Computed properties of CdHg4Se4Te (I-4m2)

The starting structure is a calculated one, made by putting other elements into a structure from the Materials Project or the Crystallography Open Database and relaxing it with the learned potential PET-OMat.

VASP relaxed the cell in r2SCAN, with PBE PAW potentials (Se, Cd, Te, Hg), a 450 eV cutoff, Gaussian smearing of 0.02 eV. A copy was also relaxed with PBEsol (Quantum ESPRESSO) and the machine-learned potential PET-OMat-S.

Computing times, on virtual CPUs of a shared Intel Xeon server
Method | k-points | One run
r2SCAN (VASP) | 6×6×6 | not given
PBEsol (Quantum ESPRESSO) | 6×6×6 | 2.5 min on 8 CPUs
SCAN+rVV10 (VASP) | 6×6×6 | not given
r2SCAN+D4 (VASP) | 6×6×6 | not given
HSE06 (VASP) | 3×3×3 | not given
PET-OMat-S | n/a | under 1 s on 1 CPU
One run is the wall time to compute the 10-atom cell from scratch, at fixed geometry with those k-points, plus any analysis of its bands, orbitals and charges, which differs between methods.

{"space_group": "I-4m2 (No. 119)", "abc_angstrom": [4.442, 4.442, 31.082], "angles": [90, 90, 90], "sites": [["Se", "4f", 0, 0.5, 0.0476], ["Se", "4f", 0.5, 0, 0.1452], ["Cd", "2a", 0, 0, 0], ["Te", "2c", 0, 0.5, 0.25], ["Hg", "4e", 0, 0, 0.1944], ["Hg", "4e", 0, 0, 0.4036]]}

Cd has 4 Se at 2.67 Å.

Property | Method and value
Formation energy (eV/atom) | r2SCAN gives −0.324, PBEsol gives −0.242, PET-OMat-S gives −0.266
Volume per atom (Å³) | r2SCAN gives 30.66, PBEsol gives 29.91, PET-OMat-S gives 31.82
Bulk modulus (GPa) | PET-OMat-S gives 40
Shear modulus (GPa) | PET-OMat-S gives 14
Debye temperature from elasticity (K) | PET-OMat-S gives 150
Highest TO phonon at Γ (cm⁻¹) | PBEsol gives 177, PET-OMat-S gives 162

It has no band gap in r2SCAN. The force field Stillinger-Weber disagrees on the highest TO phonon at Γ, giving 240 cm⁻¹.

At 0 K, PBEsol finds no imaginary vibration at the zone centre.